Relaxed structures: LaYO3

In LaYO3, a fraction x of the Y atoms was replaced by Sc. Every composition used one cell of 10 atoms with 2 of these sites, and the atoms and the lattice relaxed.

LaYO3 (P21/m), relaxed in PBE (VASP):
{"group": "P2_1/m", "cell": {"a": 5.986, "b": 3.788, "c": 6.689, "beta": 90.87}, "sites": [["La", "2e", 0.2453, 0.75, 0.3989], ["O", "2e", 0.0187, 0.25, 0.2179], ["O", "2e", 0.3396, 0.25, 0.5951], ["O", "2e", 0.3624, 0.75, 0.0712], ["Y", "2e", 0.2508, 0.25, 0.9234]]}

La2YScO6 (Pm), relaxed in PBE (VASP):
{"group": "Pm", "cell": {"a": 6.343, "b": 4.048, "c": 6.757, "beta": 104.98}, "sites": [["La", "1a", 0.4747, 0, 0.7605], ["La", "1b", 0.5257, 0.5, 0.2469], ["O", "1a", 0.0714, 0, 0.6358], ["O", "1a", 0.3266, 0, 0.3224], ["O", "1a", 0.7027, 0, 0.1008], ["O", "1b", 0.3257, 0.5, 0.9048], ["O", "1b", 0.6359, 0.5, 0.6462], ["O", "1b", 0.9397, 0.5, 0.3641], ["Sc", "1a", 0.009, 0, 0.3164], ["Y", "1b", 0.9885, 0.5, 0.7023]]}
